Relaxed structures: CrPt2Ga

In CrPt2Ga, every Ga atom was replaced by Al or In. Each began in the structure of CrPt2Ga, and the atoms and the lattice relaxed within its symmetry.

CrPt2Ga (P4/mmm), spin-polarized, relaxed in PBEsol:
{"group": "P4/mmm", "cell": {"a": 3.932, "c": 3.733}, "sites": [["Cr", "1a", 0, 0, 0], ["Ga", "1c", 0.5, 0.5, 0], ["Pt", "2e", 0, 0.5, 0.5]]}

CrPt2Ga (P4/mmm), spin-polarized, relaxed in HSE06:
{"group": "P4/mmm", "cell": {"a": 4.006, "c": 3.7}, "sites": [["Cr", "1a", 0, 0, 0], ["Ga", "1c", 0.5, 0.5, 0], ["Pt", "2e", 0, 0.5, 0.5]]}

CrPt2Al (P4/mmm), spin-polarized, relaxed in PBEsol:
{"group": "P4/mmm", "cell": {"a": 3.944, "c": 3.676}, "sites": [["Al", "1c", 0.5, 0.5, 0], ["Cr", "1a", 0, 0, 0], ["Pt", "2e", 0, 0.5, 0.5]]}

CrPt2Al (P4/mmm), spin-polarized, relaxed in HSE06:
{"group": "P4/mmm", "cell": {"a": 4.014, "c": 3.639}, "sites": [["Al", "1c", 0.5, 0.5, 0], ["Cr", "1a", 0, 0, 0], ["Pt", "2e", 0, 0.5, 0.5]]}

CrPt2In (P4/mmm), spin-polarized, relaxed in PBEsol:
{"group": "P4/mmm", "cell": {"a": 4.059, "c": 3.848}, "sites": [["Cr", "1a", 0, 0, 0], ["In", "1c", 0.5, 0.5, 0], ["Pt", "2e", 0, 0.5, 0.5]]}

CrPt2In (P4/mmm), spin-polarized, relaxed in HSE06:
{"group": "P4/mmm", "cell": {"a": 4.14, "c": 3.807}, "sites": [["Cr", "1a", 0, 0, 0], ["In", "1c", 0.5, 0.5, 0], ["Pt", "2e", 0, 0.5, 0.5]]}

CrPt2Al (P4/mmm), held on the lattice of CrPt2Ga, spin-polarized, relaxed in r2SCAN:
{"group": "P4/mmm", "cell": {"a": 3.986, "c": 3.72}, "sites": [["Al", "1c", 0.5, 0.5, 0], ["Cr", "1a", 0, 0, 0], ["Pt", "2e", 0, 0.5, 0.5]]}

CrPt2Al (P4/mmm), held on the lattice of CrPt2Ga, spin-polarized, relaxed in PBEsol:
{"group": "P4/mmm", "cell": {"a": 3.932, "c": 3.733}, "sites": [["Al", "1c", 0.5, 0.5, 0], ["Cr", "1a", 0, 0, 0], ["Pt", "2e", 0, 0.5, 0.5]]}

CrPt2Al (P4/mmm), held on the lattice of CrPt2Ga, spin-polarized, relaxed in HSE06:
{"group": "P4/mmm", "cell": {"a": 4.006, "c": 3.7}, "sites": [["Al", "1c", 0.5, 0.5, 0], ["Cr", "1a", 0, 0, 0], ["Pt", "2e", 0, 0.5, 0.5]]}
